Computed properties of Cr4Al23 (P63/mmc)

This crystal was derived from V4Al23 (P63/mmc) by replacing V by Cr.

r2SCAN: meta-GGA DFT (our DFT code), gave the structure
HSE06: hybrid DFT (VASP), at the r2SCAN geometry
PBEsol: plane-wave DFT (our DFT code), relaxed for itself
SevenNet-0: machine-learned potential, relaxed for itself

Computing times, on virtual CPUs of a shared AMD EPYC server
Method | k-points | One run
r2SCAN (our DFT code) | 5×5×2 | 2.5 min on 2 CPUs
PBEsol (our DFT code) | 5×5×2 | 74 s on 2 CPUs
r2SCAN+rVV10 (our DFT code) | 5×5×2 | 73 s on 2 CPUs
HSE06 (VASP) | 6×6×2 | not given
SevenNet-0 | n/a | 1.8 s on 1 CPU
One run is the wall time to compute the 54-atom cell from scratch, at fixed geometry with those k-points, plus any analysis of its bands, orbitals and charges, which differs between methods. HSE06 (VASP) takes its exact exchange from every second k-point along each axis.

The properties listed below are for a state with no moment on Cr. HSE06 tends to make a metal's bands too wide and its moments too large, so a GGA is often nearer to measurement. The density of states is a broadened average over interpolated bands, and can be 20% or more from the value at the Fermi level itself.

data_Cr4Al23
_symmetry_space_group_name_H-M 'P63/mmc'
_symmetry_Int_Tables_number 194
_cell_length_a 7.545
_cell_length_b 7.545
_cell_length_c 16.649
_cell_angle_alpha 90
_cell_angle_beta 90
_cell_angle_gamma 120
loop_
_atom_site_label
_atom_site_fract_x
_atom_site_fract_y
_atom_site_fract_z
Al1 0.6667 0.3333 0.1164
Al2 0.126 0.2519 0.25
Al3 0.2093 0.4187 0.029
Al4 0.252 0.126 0.1161
Al5 0.0767 0.5383 0.1657
Cr1 0 0 0
Cr2 0.4315 0.2158 0.25

Property | Method and value
Formation energy (eV/atom) | r2SCAN gives −0.068, PBEsol gives −0.101, SevenNet-0 gives −0.151
Volume per atom (Å³) | r2SCAN gives 15.20, PBEsol gives 15.24, SevenNet-0 gives 15.68
Bulk modulus (GPa) | PBEsol gives 107, SevenNet-0 gives 90
Density of states within 0.4 eV of E_F (states/eV per atom) | r2SCAN gives 0.46, HSE06 gives 0.33, PBEsol gives 0.50
Shear modulus (GPa) | PBEsol gives 60, SevenNet-0 gives 21
Debye temperature from elasticity (K) | PBEsol gives 564, SevenNet-0 gives 341

It has no band gap in r2SCAN. It has none in HSE06 either.

At 0 K, r2SCAN finds no imaginary vibration at the zone centre.